Relaxed structures: SrIrSi

In SrIrSi, one Si atom in 8 was replaced by Ge or As. All runs used one cell of 24 atoms, in which the atoms and the lattice relaxed.

SrIrSi (P213), relaxed in r2SCAN+D3(BJ)-ATM:
{"group": "P2_13", "cell": {"a": 6.457}, "sites": [["Ir", "4a", 0.1623, 0.3377, 0.6623], ["Si", "4a", 0.0967, 0.5967, 0.9033], ["Sr", "4a", 0.1101, 0.1101, 0.1101]]}

SrIrSi (P213), relaxed in HISS:
{"group": "P2_13", "cell": {"a": 6.462}, "sites": [["Ir", "4a", 0.1603, 0.3397, 0.6603], ["Si", "4a", 0.0989, 0.5989, 0.9011], ["Sr", "4a", 0.1087, 0.1087, 0.1087]]}

SrIrSi (P213), relaxed in HSE06:
{"group": "P2_13", "cell": {"a": 6.475}, "sites": [["Ir", "4a", 0.1608, 0.3392, 0.6608], ["Si", "4a", 0.0984, 0.5984, 0.9016], ["Sr", "4a", 0.109, 0.109, 0.109]]}

Ge substituting for Si in SrIrSi (P213), 1 in 8, relaxed in r2SCAN:
{"group": "R3", "cell": {"a": 9.207, "c": 22.393}, "sites": [["Ge", "3a", 0, 0, 0.2033], ["Ir", "3a", 0, 0, 0.4174], ["Ir", "3a", 0, 0, 0.9196], ["Ir", "9b", 0.0491, 0.7757, 0.6937], ["Ir", "9b", 0.0496, 0.7672, 0.1934], ["Si", "3a", 0, 0, 0.7015], ["Si", "9b", 0.1015, 0.7, 0.0991], ["Si", "9b", 0.1049, 0.7065, 0.5997], ["Sr", "3a", 0, 0, 0.0549], ["Sr", "3a", 0, 0, 0.5543], ["Sr", "9b", 0.0205, 0.2602, 0.3151], ["Sr", "9b", 0.021, 0.2606, 0.8152]]}

Ge substituting for Si in SrIrSi (P213), 1 in 8, relaxed in PBEsol:
{"group": "R3", "cell": {"a": 9.149, "c": 22.262}, "sites": [["Ge", "3a", 0, 0, 0.2037], ["Ir", "3a", 0, 0, 0.4166], ["Ir", "3a", 0, 0, 0.9187], ["Ir", "9b", 0.0502, 0.6153, 0.8603], ["Ir", "9b", 0.0512, 0.7767, 0.6941], ["Si", "3a", 0, 0, 0.7019], ["Si", "9b", 0.1022, 0.7012, 0.099], ["Si", "9b", 0.1054, 0.7074, 0.5997], ["Sr", "3a", 0, 0, 0.0547], ["Sr", "3a", 0, 0, 0.5543], ["Sr", "9b", 0.0206, 0.2605, 0.8152], ["Sr", "9b", 0.0207, 0.2605, 0.3151]]}

Ge substituting for Si in SrIrSi (P213), 1 in 8, relaxed in r2SCAN+D3(BJ)-ATM:
{"group": "R3", "cell": {"a": 9.173, "c": 22.314}, "sites": [["Ge", "3a", 0, 0, 0.2037], ["Ir", "3a", 0, 0, 0.4171], ["Ir", "3a", 0, 0, 0.9193], ["Ir", "9b", 0.0498, 0.776, 0.6938], ["Ir", "9b", 0.0503, 0.7676, 0.1935], ["Si", "3a", 0, 0, 0.7018], ["Si", "9b", 0.1019, 0.7009, 0.099], ["Si", "9b", 0.1053, 0.7073, 0.5996], ["Sr", "3a", 0, 0, 0.0552], ["Sr", "3a", 0, 0, 0.5546], ["Sr", "9b", 0.0198, 0.2599, 0.315], ["Sr", "9b", 0.0204, 0.2603, 0.8151]]}

Ge substituting for Si in SrIrSi (P213), 1 in 8, relaxed in HISS:
{"group": "R3", "cell": {"a": 9.188, "c": 22.31}, "sites": [["Ge", "3a", 0, 0, 0.2023], ["Ir", "3a", 0, 0, 0.418], ["Ir", "3a", 0, 0, 0.9203], ["Ir", "9b", 0.0465, 0.7748, 0.6934], ["Ir", "9b", 0.0475, 0.766, 0.1933], ["Si", "3a", 0, 0, 0.7008], ["Si", "9b", 0.0998, 0.6965, 0.0997], ["Si", "9b", 0.1048, 0.7055, 0.5998], ["Sr", "3a", 0, 0, 0.0542], ["Sr", "3a", 0, 0, 0.5538], ["Sr", "9b", 0.0211, 0.2604, 0.3153], ["Sr", "9b", 0.0228, 0.2615, 0.8153]]}

Ge substituting for Si in SrIrSi (P213), 1 in 8, relaxed in HSE06:
{"group": "R3", "cell": {"a": 9.203, "c": 22.37}, "sites": [["Ge", "3a", 0, 0, 0.2026], ["Ir", "3a", 0, 0, 0.4178], ["Ir", "3a", 0, 0, 0.92], ["Ir", "9b", 0.0474, 0.7751, 0.6936], ["Ir", "9b", 0.0484, 0.7662, 0.1933], ["Si", "3a", 0, 0, 0.7011], ["Si", "9b", 0.1004, 0.6978, 0.0994], ["Si", "9b", 0.1048, 0.7057, 0.5998], ["Sr", "3a", 0, 0, 0.0543], ["Sr", "3a", 0, 0, 0.554], ["Sr", "9b", 0.021, 0.2604, 0.3153], ["Sr", "9b", 0.0223, 0.2613, 0.8153]]}

As substituting for Si in SrIrSi (P213), 1 in 8, relaxed in r2SCAN:
{"group": "R3", "cell": {"a": 9.213, "c": 22.278}, "sites": [["As", "3a", 0, 0, 0.2064], ["Ir", "3a", 0, 0, 0.417], ["Ir", "3a", 0, 0, 0.9204], ["Ir", "9b", 0.0471, 0.767, 0.193], ["Ir", "9b", 0.0499, 0.7766, 0.6936], ["Si", "3a", 0, 0, 0.7013], ["Si", "9b", 0.1011, 0.6987, 0.0991], ["Si", "9b", 0.1064, 0.7094, 0.5989], ["Sr", "3a", 0, 0, 0.058], ["Sr", "3a", 0, 0, 0.5543], ["Sr", "9b", 0.0179, 0.258, 0.8149], ["Sr", "9b", 0.018, 0.2571, 0.3147]]}

As substituting for Si in SrIrSi (P213), 1 in 8, relaxed in PBEsol:
{"group": "R3", "cell": {"a": 9.152, "c": 22.159}, "sites": [["As", "3a", 0, 0, 0.207], ["Ir", "3a", 0, 0, 0.4159], ["Ir", "3a", 0, 0, 0.9198], ["Ir", "9b", 0.0488, 0.7685, 0.1932], ["Ir", "9b", 0.0519, 0.7774, 0.6938], ["Si", "3a", 0, 0, 0.7016], ["Si", "9b", 0.1017, 0.6997, 0.099], ["Si", "9b", 0.1067, 0.7103, 0.5988], ["Sr", "3a", 0, 0, 0.0581], ["Sr", "3a", 0, 0, 0.5541], ["Sr", "9b", 0.0177, 0.2579, 0.8149], ["Sr", "9b", 0.0179, 0.2576, 0.3148]]}

As substituting for Si in SrIrSi (P213), 1 in 8, relaxed in r2SCAN+D3(BJ)-ATM:
{"group": "R3", "cell": {"a": 9.18, "c": 22.198}, "sites": [["As", "3a", 0, 0, 0.2067], ["Ir", "3a", 0, 0, 0.4167], ["Ir", "3a", 0, 0, 0.9202], ["Ir", "9b", 0.0478, 0.7675, 0.1931], ["Ir", "9b", 0.0507, 0.777, 0.6937], ["Si", "3a", 0, 0, 0.7016], ["Si", "9b", 0.1015, 0.6994, 0.099], ["Si", "9b", 0.1067, 0.7101, 0.5988], ["Sr", "3a", 0, 0, 0.0582], ["Sr", "3a", 0, 0, 0.5545], ["Sr", "9b", 0.0174, 0.2579, 0.8148], ["Sr", "9b", 0.0174, 0.257, 0.3146]]}

As substituting for Si in SrIrSi (P213), 1 in 8, relaxed in HISS:
{"group": "R3", "cell": {"a": 9.195, "c": 22.169}, "sites": [["As", "3a", 0, 0, 0.2057], ["Ir", "3a", 0, 0, 0.4183], ["Ir", "3a", 0, 0, 0.9207], ["Ir", "9b", 0.0453, 0.7666, 0.193], ["Ir", "9b", 0.0477, 0.776, 0.693], ["Si", "3a", 0, 0, 0.7005], ["Si", "9b", 0.0982, 0.6934, 0.0998], ["Si", "9b", 0.1072, 0.7099, 0.5986], ["Sr", "3a", 0, 0, 0.0572], ["Sr", "3a", 0, 0, 0.5541], ["Sr", "9b", 0.0179, 0.2565, 0.3151], ["Sr", "9b", 0.02, 0.2587, 0.8149]]}

As substituting for Si in SrIrSi (P213), 1 in 8, relaxed in HSE06:
{"group": "R3", "cell": {"a": 9.209, "c": 22.237}, "sites": [["As", "3a", 0, 0, 0.206], ["Ir", "3a", 0, 0, 0.4179], ["Ir", "3a", 0, 0, 0.9207], ["Ir", "9b", 0.046, 0.7666, 0.193], ["Ir", "9b", 0.0486, 0.7762, 0.6932], ["Si", "3a", 0, 0, 0.7009], ["Si", "9b", 0.0992, 0.6953, 0.0995], ["Si", "9b", 0.1068, 0.7096, 0.5987], ["Sr", "3a", 0, 0, 0.0576], ["Sr", "3a", 0, 0, 0.5543], ["Sr", "9b", 0.0178, 0.2565, 0.315], ["Sr", "9b", 0.0193, 0.2585, 0.8149]]}
